Tetragonal Ru4Ni from first principles

Ru4Ni was built from Fe4Ni (I4/m) by replacing Fe by Ru.

The geometry is from PBEsol (VASP, 500 eV cutoff) under symmetry constraints. Single-point runs followed with r2SCAN (GPAW).

Computing times, on virtual CPUs of a shared Intel Xeon server
Method | k-points | One run
PBEsol (VASP) | 15×15×15 | not given
r2SCAN (GPAW) | 15×15×15 | 18 min on 8 CPUs
One run is the wall time to compute the 5-atom cell from scratch, at fixed geometry with those k-points, plus any analysis of its bands, orbitals and charges, which differs between methods.

A machine-learned potential finds that this structure, once disturbed, distorts and gains at least 220 meV per atom. The properties listed below are for a state with no moment on Ni. The density of states is a broadened average over interpolated bands, and can be 20% or more from the value at the Fermi level itself.

Method | Formation energy (eV/atom) | Volume per atom (Å³) | Density of states at E_F (states/eV per atom)
PBEsol | 0.310 | 12.88 | 1.04
r2SCAN | n/a | n/a | 0.94

It has no band gap in PBEsol, and the states at the Fermi level are mainly Ru d and Ni d. The machine-learned potential SevenNet-l3i5 has no result, as it relaxes the crystal to another structure.

In PBEsol it is unstable against its elements.

The crystal is tetragonal (I4/m). Its primitive cell in extended XYZ format, in Å:
5
Lattice="-3.3904 3.3904 1.4011 3.3904 -3.3904 1.4011 3.3904 3.3904 -1.4011" pbc="T T T"
Ru 2.813 1.489 0
Ru 0.578 1.902 1.401
Ru 1.489 3.968 0
Ru 1.902 -0.578 1.401
Ni 0 0 0